Relaxed structures: Co2AlSi2

In Co2AlSi2, one Co atom in 12 was replaced by Pd, Sn or Au. All runs used one cell of 30 atoms, in which the atoms and the lattice relaxed.

Pd substituting for Co in Co2AlSi2 (P-3m1), 1 in 12, relaxed in r2SCAN:
{"group": "P31m", "cell": {"a": 6.79, "c": 9.232}, "sites": [["Al", "3c", 0, 0.6611, 0.0104], ["Al", "3c", 0, 0.6669, 0.4982], ["Co", "1a", 0, 0, 0.4182], ["Co", "2b", "1/3", "2/3", 0.4182], ["Co", "2b", "1/3", "2/3", 0.9195], ["Co", "3c", 0, 0.3318, 0.0817], ["Co", "3c", 0, 0.335, 0.5801], ["Pd", "1a", 0, 0, 0.9118], ["Si", "1a", 0, 0, 0.1801], ["Si", "1a", 0, 0, 0.6608], ["Si", "2b", "1/3", "2/3", 0.175], ["Si", "2b", "1/3", "2/3", 0.6715], ["Si", "3c", 0, 0.3344, 0.3264], ["Si", "3c", 0, 0.3567, 0.8235]]}

Pd substituting for Co in Co2AlSi2 (P-3m1), 1 in 12, relaxed in PBEsol:
{"group": "P31m", "cell": {"a": 6.793, "c": 9.224}, "sites": [["Al", "3c", 0, 0.3331, 0.4982], ["Al", "3c", 0, 0.3389, 0.0103], ["Co", "1a", 0, 0, 0.4185], ["Co", "2b", "1/3", "2/3", 0.4182], ["Co", "2b", "1/3", "2/3", 0.9195], ["Co", "3c", 0, 0.6651, 0.5799], ["Co", "3c", 0, 0.6683, 0.0815], ["Pd", "1a", 0, 0, 0.9124], ["Si", "1a", 0, 0, 0.18], ["Si", "1a", 0, 0, 0.6613], ["Si", "2b", "1/3", "2/3", 0.1748], ["Si", "2b", "1/3", "2/3", 0.6714], ["Si", "3c", 0, 0.6443, 0.8236], ["Si", "3c", 0, 0.6657, 0.3265]]}

Pd substituting for Co in Co2AlSi2 (P-3m1), 1 in 12, relaxed in HSE06:
{"group": "P31m", "cell": {"a": 6.765, "c": 9.178}, "sites": [["Al", "3c", 0, 0.6605, 0.9894], ["Al", "3c", 0, 0.6667, 0.5019], ["Co", "1a", 0, 0, 0.581], ["Co", "2b", "1/3", "2/3", 0.0799], ["Co", "2b", "1/3", "2/3", 0.5816], ["Co", "3c", 0, 0.3315, 0.9188], ["Co", "3c", 0, 0.335, 0.4205], ["Pd", "1a", 0, 0, 0.0876], ["Si", "1a", 0, 0, 0.3393], ["Si", "1a", 0, 0, 0.8191], ["Si", "2b", "1/3", "2/3", 0.3287], ["Si", "2b", "1/3", "2/3", 0.8248], ["Si", "3c", 0, 0.3344, 0.6737], ["Si", "3c", 0, 0.3567, 0.1768]]}

Sn substituting for Co in Co2AlSi2 (P-3m1), 1 in 12, relaxed in r2SCAN:
{"group": "P31m", "cell": {"a": 6.887, "c": 9.255}, "sites": [["Al", "3c", 0, 0.6467, 0.9691], ["Al", "3c", 0, 0.6665, 0.5039], ["Co", "1a", 0, 0, 0.5826], ["Co", "2b", "1/3", "2/3", 0.0804], ["Co", "2b", "1/3", "2/3", 0.5843], ["Co", "3c", 0, 0.3166, 0.9257], ["Co", "3c", 0, 0.3361, 0.4191], ["Si", "1a", 0, 0, 0.3522], ["Si", "1a", 0, 0, 0.8116], ["Si", "2b", "1/3", "2/3", 0.3341], ["Si", "2b", "1/3", "2/3", 0.8237], ["Si", "3c", 0, 0.3342, 0.6738], ["Si", "3c", 0, 0.3976, 0.1813], ["Sn", "1a", 0, 0, 0.0902]]}

Sn substituting for Co in Co2AlSi2 (P-3m1), 1 in 12, relaxed in PBEsol:
{"group": "P31m", "cell": {"a": 6.888, "c": 9.253}, "sites": [["Al", "3c", 0, 0.647, 0.9688], ["Al", "3c", 0, 0.6664, 0.5041], ["Co", "1a", 0, 0, 0.5826], ["Co", "2b", "1/3", "2/3", 0.0802], ["Co", "2b", "1/3", "2/3", 0.584], ["Co", "3c", 0, 0.3164, 0.9256], ["Co", "3c", 0, 0.3358, 0.4195], ["Si", "1a", 0, 0, 0.3522], ["Si", "1a", 0, 0, 0.8119], ["Si", "2b", "1/3", "2/3", 0.3341], ["Si", "2b", "1/3", "2/3", 0.8238], ["Si", "3c", 0, 0.3343, 0.6739], ["Si", "3c", 0, 0.3967, 0.181], ["Sn", "1a", 0, 0, 0.0907]]}

Sn substituting for Co in Co2AlSi2 (P-3m1), 1 in 12, relaxed in HSE06:
{"group": "P31m", "cell": {"a": 6.869, "c": 9.181}, "sites": [["Al", "3c", 0, 0.3337, 0.5038], ["Al", "3c", 0, 0.3541, 0.969], ["Co", "1a", 0, 0, 0.5805], ["Co", "2b", "1/3", "2/3", 0.0788], ["Co", "2b", "1/3", "2/3", 0.5844], ["Co", "3c", 0, 0.6633, 0.4199], ["Co", "3c", 0, 0.6845, 0.9277], ["Si", "1a", 0, 0, 0.351], ["Si", "1a", 0, 0, 0.8097], ["Si", "2b", "1/3", "2/3", 0.3347], ["Si", "2b", "1/3", "2/3", 0.8231], ["Si", "3c", 0, 0.6038, 0.1818], ["Si", "3c", 0, 0.666, 0.6739], ["Sn", "1a", 0, 0, 0.0884]]}

Au substituting for Co in Co2AlSi2 (P-3m1), 1 in 12, relaxed in r2SCAN:
{"group": "P31m", "cell": {"a": 6.815, "c": 9.254}, "sites": [["Al", "3c", 0, 0.6582, 0.0164], ["Al", "3c", 0, 0.6669, 0.4975], ["Au", "1a", 0, 0, 0.9071], ["Co", "1a", 0, 0, 0.4173], ["Co", "2b", "1/3", "2/3", 0.4177], ["Co", "2b", "1/3", "2/3", 0.9197], ["Co", "3c", 0, 0.3297, 0.0812], ["Co", "3c", 0, 0.3356, 0.5803], ["Si", "1a", 0, 0, 0.1822], ["Si", "1a", 0, 0, 0.6551], ["Si", "2b", "1/3", "2/3", 0.1756], ["Si", "2b", "1/3", "2/3", 0.6699], ["Si", "3c", 0, 0.3349, 0.3266], ["Si", "3c", 0, 0.3695, 0.8223]]}

Au substituting for Co in Co2AlSi2 (P-3m1), 1 in 12, relaxed in PBEsol:
{"group": "P31m", "cell": {"a": 6.818, "c": 9.247}, "sites": [["Al", "3c", 0, 0.3332, 0.4974], ["Al", "3c", 0, 0.3418, 0.0164], ["Au", "1a", 0, 0, 0.9078], ["Co", "1a", 0, 0, 0.4176], ["Co", "2b", "1/3", "2/3", 0.4178], ["Co", "2b", "1/3", "2/3", 0.9198], ["Co", "3c", 0, 0.6646, 0.58], ["Co", "3c", 0, 0.6705, 0.0809], ["Si", "1a", 0, 0, 0.1822], ["Si", "1a", 0, 0, 0.6556], ["Si", "2b", "1/3", "2/3", 0.1754], ["Si", "2b", "1/3", "2/3", 0.6697], ["Si", "3c", 0, 0.6315, 0.8224], ["Si", "3c", 0, 0.6652, 0.3266]]}

Au substituting for Co in Co2AlSi2 (P-3m1), 1 in 12, relaxed in HSE06:
{"group": "P31m", "cell": {"a": 6.793, "c": 9.195}, "sites": [["Al", "3c", 0, 0.3333, 0.4973], ["Al", "3c", 0, 0.3429, 0.0168], ["Au", "1a", 0, 0, 0.9088], ["Co", "1a", 0, 0, 0.4185], ["Co", "2b", "1/3", "2/3", 0.4178], ["Co", "2b", "1/3", "2/3", 0.9203], ["Co", "3c", 0, 0.6643, 0.5795], ["Co", "3c", 0, 0.6709, 0.0804], ["Si", "1a", 0, 0, 0.1835], ["Si", "1a", 0, 0, 0.6554], ["Si", "2b", "1/3", "2/3", 0.1758], ["Si", "2b", "1/3", "2/3", 0.6695], ["Si", "3c", 0, 0.6311, 0.8219], ["Si", "3c", 0, 0.6652, 0.3264]]}
